Relaxed structures: Ge11Si

One point defect at a time was put into Ge11Si: Ge vacancy (site 4 of 11); Si-on-Ge antisite (site 7 of 11); Cu interstitial. The perfect cell has 36 atoms. Its lattice was held, and the atoms relaxed.

Ge11Si (P3m1), relaxed in PBEsol (GPAW):
{"group": "P3m1", "cell": {"a": 4.005, "c": 19.606}, "sites": [["Ge", "1a", 0, 0, 0.1254], ["Ge", "1a", 0, 0, 0.6227], ["Ge", "1a", 0, 0, 0], ["Ge", "1b", "1/3", "2/3", 0.1676], ["Ge", "1b", "1/3", "2/3", 0.293], ["Ge", "1b", "1/3", "2/3", 0.6649], ["Ge", "1b", "1/3", "2/3", 0.7903], ["Ge", "1c", "2/3", "1/3", 0.3351], ["Ge", "1c", "2/3", "1/3", 0.4608], ["Ge", "1c", "2/3", "1/3", 0.8324], ["Ge", "1c", "2/3", "1/3", 0.9578], ["Si", "1a", 0, 0, 0.5001]]}

A neutral Ge vacancy (site 4 of 11) in Ge11Si (P3m1), 36-atom cell, relaxed in PBEsol (GPAW):
{"group": "P31m", "cell": {"a": 6.937, "c": 19.606}, "sites": [["Ge", "1a", 0, 0, 0.1653], ["Ge", "1a", 0, 0, 0.2927], ["Ge", "1a", 0, 0, 0.6901], ["Ge", "2b", "1/3", "2/3", 0.166], ["Ge", "2b", "1/3", "2/3", 0.293], ["Ge", "2b", "1/3", "2/3", 0.669], ["Ge", "2b", "1/3", "2/3", 0.796], ["Ge", "3c", 0, 0.2722, 0.8205], ["Ge", "3c", 0, 0.3301, 0.9489], ["Ge", "3c", 0, 0.3335, 0.3369], ["Ge", "3c", 0, 0.3347, 0.4645], ["Ge", "3c", 0, 0.6655, 0.1214], ["Ge", "3c", 0, 0.6658, 0.9943], ["Ge", "3c", 0, 0.678, 0.6295], ["Si", "3c", 0, 0.6694, 0.5051]]}

A neutral Si-on-Ge antisite (site 7 of 11) in Ge11Si (P3m1), 36-atom cell, relaxed in PBEsol (GPAW):
{"group": "P31m", "cell": {"a": 6.937, "c": 19.606}, "sites": [["Ge", "1a", 0, 0, 0.3372], ["Ge", "1a", 0, 0, 0.8321], ["Ge", "1a", 0, 0, 0.9578], ["Ge", "2b", "1/3", "2/3", 0.3352], ["Ge", "2b", "1/3", "2/3", 0.4608], ["Ge", "2b", "1/3", "2/3", 0.8324], ["Ge", "2b", "1/3", "2/3", 0.9578], ["Ge", "3c", 0, 0.3326, 0.6221], ["Ge", "3c", 0, 0.3334, 0.0001], ["Ge", "3c", 0, 0.3337, 0.1257], ["Ge", "3c", 0, 0.6662, 0.6645], ["Ge", "3c", 0, 0.6663, 0.79], ["Ge", "3c", 0, 0.6672, 0.168], ["Ge", "3c", 0, 0.6675, 0.2935], ["Si", "1a", 0, 0, 0.4609], ["Si", "3c", 0, 0.3282, 0.4993]]}

A neutral Cu interstitial in Ge11Si (P3m1), 36-atom cell, spin-polarized, relaxed in PBEsol (GPAW):
{"group": "P31m", "cell": {"a": 6.937, "c": 19.606}, "sites": [["Cu", "1a", 0, 0, 0.5337], ["Ge", "1a", 0, 0, 0.1647], ["Ge", "1a", 0, 0, 0.2895], ["Ge", "1a", 0, 0, 0.6657], ["Ge", "1a", 0, 0, 0.7914], ["Ge", "2b", "1/3", "2/3", 0.1653], ["Ge", "2b", "1/3", "2/3", 0.2904], ["Ge", "2b", "1/3", "2/3", 0.6634], ["Ge", "2b", "1/3", "2/3", 0.7888], ["Ge", "3c", 0, 0.3313, 0.4574], ["Ge", "3c", 0, 0.3322, 0.3316], ["Ge", "3c", 0, 0.3336, 0.9564], ["Ge", "3c", 0, 0.3349, 0.8313], ["Ge", "3c", 0, 0.6655, 0.621], ["Ge", "3c", 0, 0.6664, 0.1233], ["Ge", "3c", 0, 0.6667, 0.9981], ["Si", "3c", 0, 0.6636, 0.4977]]}
